Relaxed structures: MgNiFe4O8

Shear strain was applied to MgNiFe4O8 between [11-20] and [0001]. The strain is the decrease of the right angle between them, in hundredths of a radian. Indices refer to the conventional cell of the ordered crystal (R3m). On the cubic axes of the simpler crystal in which Fe and Ni aren't told apart, [0001] is of the type <111> and [11-20] is of the type <110>. Only the atoms relaxed in the strained cells.

MgNiFe4O8 (R3m), spin-polarized, relaxed in PBE (VASP):
{"group": "R3m", "cell": {"a": 5.977, "c": 14.537}, "sites": [["Fe", "3a", 0, 0, 0.1234], ["Fe", "9b", 0.1684, 0.3368, 0.3328], ["Mg", "3a", 0, 0, 0.8764], ["Ni", "3a", 0, 0, 0.5013], ["O", "3a", 0, 0, 0.2539], ["O", "3a", 0, 0, 0.7418], ["O", "9b", 0.0235, 0.5118, 0.255], ["O", "9b", 0.173, 0.346, 0.08]]}

MgNiFe4O8 (R3m), +1.12% shear strain between [11-20] and [0001], spin-polarized, relaxed in PBE (VASP):
14
Lattice="3.0154 4.8623 1.7253 0.0271 4.8455 -3.4506 -2.9612 4.8288 1.7253" pbc="T T T"
O 0.026 6.009 -1.66
Fe 0.054 9.683 -1.707
O -1.339 8.549 -0.804
O 1.438 8.554 -0.799
Fe 0.005 1.794 0
O 0.025 3.69 0
Ni 0.042 7.287 0
O 0.054 10.783 0
Mg 0.079 12.739 0
O -1.404 6.004 0.825
O 1.47 6.013 0.834
Fe -1.426 9.679 0.854
Fe 1.532 9.689 0.854
O 0.054 8.552 1.603

MgNiFe4O8 (R3m), +2.25% shear strain between [11-20] and [0001], spin-polarized, relaxed in PBE (VASP):
14
Lattice="3.0428 4.8792 1.7253 0.0545 4.8455 -3.4506 -2.9338 4.8119 1.7253" pbc="T T T"
O 0.052 6.009 -1.659
Fe 0.108 9.683 -1.708
O -1.29 8.547 -0.806
O 1.488 8.557 -0.796
Fe 0.01 1.794 0
O 0.05 3.69 0.001
Ni 0.085 7.287 0
O 0.109 10.783 0
Mg 0.159 12.739 0
O -1.371 5.999 0.821
O 1.504 6.018 0.838
Fe -1.371 9.674 0.854
Fe 1.586 9.694 0.854
O 0.108 8.551 1.603

MgNiFe4O8 (R3m), +3.38% shear strain between [11-20] and [0001], spin-polarized, relaxed in PBE (VASP):
14
Lattice="3.0702 4.896 1.7253 0.0819 4.8455 -3.4506 -2.9064 4.795 1.7253" pbc="T T T"
O 0.078 6.011 -1.659
Fe 0.162 9.683 -1.708
O -1.24 8.544 -0.808
O 1.538 8.56 -0.794
Fe 0.016 1.795 -0.001
O 0.075 3.69 0.001
Ni 0.128 7.287 0
O 0.163 10.783 -0.001
Mg 0.239 12.738 0
O -1.339 5.994 0.817
O 1.537 6.022 0.841
Fe -1.317 9.669 0.854
Fe 1.641 9.7 0.854
O 0.162 8.55 1.603
